Relaxed structures: InGaAlAs3

In InGaAlAs3, every As atom was replaced by N or P. Each began in the structure of InGaAlAs3, and the atoms and the lattice relaxed within its symmetry.

InGaAlAs3 (Cm), relaxed in r2SCAN (our DFT code):
{"group": "Cm", "cell": {"a": 13.628, "b": 4.105, "c": 5.822, "beta": 115.26}, "sites": [["Al", "2a", 0.3355, 0, 0.3359], ["As", "2a", 0.1669, 0, 0.9439], ["As", "2a", 0.3417, 0.5, 0.5783], ["As", "2a", 0.4916, 0, 0.2291], ["Ga", "2a", 0.4978, 0.5, 0.9972], ["In", "2a", 0.1666, 0.5, 0.6656]]}

InGaAlAs3 (Cm), relaxed in AM05 (VASP):
{"group": "Cm", "cell": {"a": 13.631, "b": 4.108, "c": 5.822, "beta": 115.26}, "sites": [["Al", "2a", 0.3355, 0, 0.3358], ["As", "2a", 0.1666, 0, 0.9426], ["As", "2a", 0.3415, 0.5, 0.579], ["As", "2a", 0.4921, 0, 0.2294], ["Ga", "2a", 0.4979, 0.5, 0.9975], ["In", "2a", 0.1665, 0.5, 0.6657]]}

InGaAlAs3 (Cm), relaxed in HSE06 (our DFT code):
{"group": "Cm", "cell": {"a": 13.644, "b": 4.11, "c": 5.829, "beta": 115.27}, "sites": [["Al", "2a", 0.3354, 0, 0.3357], ["As", "2a", 0.1669, 0, 0.943], ["As", "2a", 0.3413, 0.5, 0.5781], ["As", "2a", 0.4919, 0, 0.2301], ["Ga", "2a", 0.4978, 0.5, 0.9973], ["In", "2a", 0.1667, 0.5, 0.6659]]}

InGaAlN3 (Cm), relaxed in r2SCAN (our DFT code):
{"group": "Cm", "cell": {"a": 10.842, "b": 3.246, "c": 4.626, "beta": 115.25}, "sites": [["Al", "2a", 0.3362, 0, 0.3367], ["Ga", "2a", 0.4964, 0.5, 0.9978], ["In", "2a", 0.1674, 0.5, 0.67], ["N", "2a", 0.1702, 0, 0.3735], ["N", "2a", 0.3458, 0.5, 0.1256], ["N", "2a", 0.484, 0, 0.7463]]}

InGaAlN3 (Cm), relaxed in HSE06 (our DFT code):
{"group": "Cm", "cell": {"a": 10.824, "b": 3.245, "c": 4.616, "beta": 115.24}, "sites": [["Al", "2a", 0.3361, 0, 0.3369], ["Ga", "2a", 0.4964, 0.5, 0.9977], ["In", "2a", 0.1675, 0.5, 0.6697], ["N", "2a", 0.1701, 0, 0.3751], ["N", "2a", 0.3453, 0.5, 0.1243], ["N", "2a", 0.4846, 0, 0.7463]]}

InGaAlP3 (Cm), relaxed in r2SCAN (our DFT code):
{"group": "Cm", "cell": {"a": 13.148, "b": 3.958, "c": 5.618, "beta": 115.27}, "sites": [["Al", "2a", 0.3356, 0, 0.3358], ["Ga", "2a", 0.4977, 0.5, 0.9972], ["In", "2a", 0.1665, 0.5, 0.6654], ["P", "2a", 0.1667, 0, 0.9453], ["P", "2a", 0.3422, 0.5, 0.5785], ["P", "2a", 0.4912, 0, 0.2277]]}

InGaAlP3 (Cm), relaxed in AM05 (VASP):
{"group": "Cm", "cell": {"a": 13.12, "b": 3.952, "c": 5.605, "beta": 115.26}, "sites": [["Al", "2a", 0.3356, 0, 0.3358], ["Ga", "2a", 0.4978, 0.5, 0.9974], ["In", "2a", 0.1665, 0.5, 0.6654], ["P", "2a", 0.1665, 0, 0.9441], ["P", "2a", 0.342, 0.5, 0.5793], ["P", "2a", 0.4917, 0, 0.228]]}

InGaAlP3 (Cm), relaxed in HSE06 (our DFT code):
{"group": "Cm", "cell": {"a": 13.151, "b": 3.96, "c": 5.619, "beta": 115.27}, "sites": [["Al", "2a", 0.3356, 0, 0.3356], ["Ga", "2a", 0.4977, 0.5, 0.9973], ["In", "2a", 0.1666, 0.5, 0.6657], ["P", "2a", 0.1669, 0, 0.9445], ["P", "2a", 0.3418, 0.5, 0.578], ["P", "2a", 0.4915, 0, 0.2289]]}

InGaAlP3 (Cm), held on the lattice of InGaAlAs3, relaxed in r2SCAN (our DFT code):
{"group": "Cm", "cell": {"a": 13.628, "b": 4.105, "c": 5.823, "beta": 115.26}, "sites": [["Al", "2a", 0.3356, 0, 0.335], ["Ga", "2a", 0.4977, 0.5, 0.996], ["In", "2a", 0.1666, 0.5, 0.6675], ["P", "2a", 0.1669, 0, 0.9444], ["P", "2a", 0.3417, 0.5, 0.5779], ["P", "2a", 0.4915, 0, 0.2291]]}

InGaAlP3 (Cm), held on the lattice of InGaAlAs3, relaxed in PBEsol (our DFT code):
{"group": "Cm", "cell": {"a": 13.6, "b": 4.099, "c": 5.808, "beta": 115.25}, "sites": [["Al", "2a", 0.3356, 0, 0.3351], ["Ga", "2a", 0.4977, 0.5, 0.9963], ["In", "2a", 0.1665, 0.5, 0.6674], ["P", "2a", 0.1667, 0, 0.9433], ["P", "2a", 0.3415, 0.5, 0.5785], ["P", "2a", 0.4919, 0, 0.2294]]}

InGaAlP3 (Cm), held on the lattice of InGaAlAs3, relaxed in HSE06 (our DFT code):
{"group": "Cm", "cell": {"a": 13.644, "b": 4.11, "c": 5.829, "beta": 115.27}, "sites": [["Al", "2a", 0.3355, 0, 0.3347], ["Ga", "2a", 0.4977, 0.5, 0.9962], ["In", "2a", 0.1667, 0.5, 0.6678], ["P", "2a", 0.1671, 0, 0.9434], ["P", "2a", 0.3412, 0.5, 0.5776], ["P", "2a", 0.4918, 0, 0.2303]]}
